Relaxed structures: TiVO4

In TiVO4, one O atom in 24 (next to 1 Ti and 2 V) was replaced by N, F or As. All runs used one cell of 36 atoms, in which the atoms and the lattice relaxed.

N substituting for O (next to 1 Ti and 2 V) in TiVO4 (I41md), 1 in 24, spin-polarized, relaxed in r2SCAN:
36
Lattice="-6.4505 0 0 0 -6.4677 -0.0021 3.2253 3.2367 8.7769" pbc="T T T"
Ti 0 -3.209 0.069
V -3.225 0.024 0.069
O -5.178 -3.199 1.417
O -1.272 -3.199 1.417
O -4.51 -0.007 1.365
O -1.94 -0.007 1.365
Ti -3.225 -3.204 1.544
V 0 0.082 1.605
N 0 -5.151 2.753
O 0 -1.256 2.837
O -3.225 -4.502 2.876
O -3.225 -1.956 2.894
V 0 -3.246 3.002
Ti -3.225 0.01 2.994
O -1.289 -3.233 4.28
O 1.289 -3.233 4.28
O -4.492 0.002 4.351
O -1.958 0.002 4.351
V -3.225 -3.245 4.472
Ti 0 -0.05 4.465
O -3.225 -1.94 5.746
O -3.225 1.932 5.749
O 0 -1.294 5.817
O 0 1.266 5.808
Ti 0 -3.268 5.93
V -3.225 -0.017 5.922
O -1.927 -0.016 7.21
O 1.927 -0.016 7.21
O -1.267 -3.237 7.276
O 1.267 -3.237 7.276
Ti -3.225 -3.24 7.408
V 0 0.003 7.392
O 0 -1.307 8.679
O 0 1.292 8.668
O -3.225 1.935 8.681
O -3.225 -1.961 8.752

N substituting for O (next to 1 Ti and 2 V) in TiVO4 (I41md), 1 in 24, spin-polarized, relaxed in PBEsol:
36
Lattice="-6.4402 0 0 0 -6.4513 -0.001 3.2201 3.2271 8.7078" pbc="T T T"
Ti 0 -3.209 0.057
V -3.22 0.001 0.064
O -5.17 -3.193 1.416
O -1.27 -3.193 1.416
O -4.503 -0.007 1.358
O -1.937 -0.007 1.358
Ti -3.22 -3.214 1.511
V 0 0.051 1.586
N 0 -5.138 2.738
O 0 -1.266 2.817
O -3.22 -4.492 2.866
O -3.22 -1.951 2.88
V 0 -3.265 2.966
Ti -3.22 0.005 2.964
O -1.295 -3.228 4.247
O 1.295 -3.228 4.247
O -4.487 0.004 4.33
O -1.953 0.004 4.33
V -3.22 -3.226 4.42
Ti 0 -0.031 4.421
O -3.22 -1.929 5.693
O -3.22 1.927 5.702
O 0 -1.293 5.775
O 0 1.27 5.772
Ti 0 -3.245 5.879
V -3.22 -0.003 5.859
O -1.267 -3.223 7.231
O 1.267 -3.223 7.231
O -1.92 -0.013 7.153
O 1.92 -0.013 7.153
Ti -3.22 -3.227 7.345
V 0 -0.003 7.314
O 0 -1.303 8.618
O 0 1.301 8.606
O -3.22 1.933 8.626
O -3.22 -1.956 8.69

F substituting for O (next to 1 Ti and 2 V) in TiVO4 (I41md), 1 in 24, spin-polarized, relaxed in r2SCAN:
36
Lattice="-6.401 0 0 0 -6.5148 -0.0052 3.2005 3.2644 8.8318" pbc="T T T"
V 0 -0.013 1.333
O -5.148 -3.263 1.442
O -1.253 -3.263 1.442
O -4.506 0.006 1.402
O -1.895 0.006 1.402
Ti -3.201 -3.258 1.587
F 0 -5.201 2.909
O -3.201 -4.564 2.886
V 0 -3.004 2.929
O -3.201 -1.967 2.9
O 0 -1.263 2.908
Ti -3.201 0.003 2.994
V -3.201 -3.281 4.434
O -1.268 -3.238 4.358
O 1.268 -3.238 4.358
O -4.478 0.01 4.357
O -1.923 0.01 4.357
Ti 0 -0.02 4.597
O -3.201 -1.917 5.813
O -3.201 1.949 5.825
Ti 0 -3.287 5.867
O 0 -1.264 5.898
V -3.201 -0.098 5.919
O 0 1.283 5.9
Ti -3.201 -3.346 7.298
O -1.252 -3.248 7.326
O 1.252 -3.248 7.326
O -1.915 0.001 7.323
O 1.915 0.001 7.323
V 0 0.024 7.517
O 0 -1.274 8.736
O 0 1.295 8.737
V 0 -3.224 8.824
O -3.201 -1.985 8.752
Ti -3.201 -0.073 8.827
O -3.201 1.976 8.771

F substituting for O (next to 1 Ti and 2 V) in TiVO4 (I41md), 1 in 24, spin-polarized, relaxed in PBEsol:
36
Lattice="-6.4216 0 0 0 -6.4917 -0.0017 3.2108 3.2482 8.7086" pbc="T T T"
Ti 0 -3.286 0.018
V -3.211 0.012 0.045
V 0 -0.062 1.332
O -5.171 -3.253 1.449
O -1.25 -3.253 1.449
O -4.509 0.006 1.368
O -1.913 0.006 1.368
Ti -3.211 -3.236 1.523
O 0 -1.258 2.836
F 0 -5.195 2.862
O -3.211 -4.534 2.876
V 0 -3.047 2.921
O -3.211 -1.963 2.87
Ti -3.211 0.004 2.952
O -1.282 -3.225 4.254
O 1.282 -3.225 4.254
O -4.491 -0.003 4.314
O -1.931 -0.003 4.314
V -3.211 -3.264 4.382
Ti 0 -0.057 4.51
O -3.211 -1.936 5.721
O -3.211 1.933 5.706
Ti 0 -3.291 5.839
O 0 -1.293 5.816
V -3.211 -0.006 5.848
O 0 1.274 5.791
O -1.264 -3.256 7.224
O 1.264 -3.256 7.224
Ti -3.211 -3.232 7.22
O -1.914 0.007 7.19
O 1.914 0.007 7.19
V 0 0.006 7.371
O 0 -1.305 8.641
O 0 1.311 8.647
O -3.211 -1.968 8.65
O -3.211 1.952 8.669

As substituting for O (next to 1 Ti and 2 V) in TiVO4 (I41md), 1 in 24, spin-polarized, relaxed in r2SCAN:
36
Lattice="-6.4417 0 0 0 -6.5574 -0.0932 3.2209 3.4045 9.1832" pbc="T T T"
O -3.221 -2.021 0.058
V -3.221 -0.037 0.098
V 0 -0.287 1.22
O -5.229 -3.48 1.444
O -1.213 -3.48 1.444
Ti -3.221 -3.276 1.531
O -4.52 -0.031 1.531
O -1.922 -0.031 1.531
As 0 -4.601 2.208
O -3.221 -4.58 2.944
O -3.221 -2.014 2.935
O 0 -0.926 3.022
Ti -3.221 0.052 3.039
V 0 -2.663 3.472
V -3.221 -3.23 4.508
O -4.544 0.09 4.478
O -1.898 0.09 4.478
O -1.289 -3.109 4.6
O 1.289 -3.109 4.6
Ti 0 -0.007 4.896
O -3.221 -1.849 6.037
V -3.221 0.128 5.986
O 0 1.371 6.118
O -3.221 2.069 6.072
O 0 -1.261 6.16
Ti 0 -3.29 6.278
Ti -3.221 -3.117 7.353
O -1.917 0.116 7.548
O 1.917 0.116 7.548
O -1.277 -3.256 7.597
O 1.277 -3.256 7.597
V 0 0.04 7.762
Ti -3.221 -0.002 8.81
O -3.221 -1.956 8.939
O 0 -1.268 9.098
O -3.221 1.983 9.083
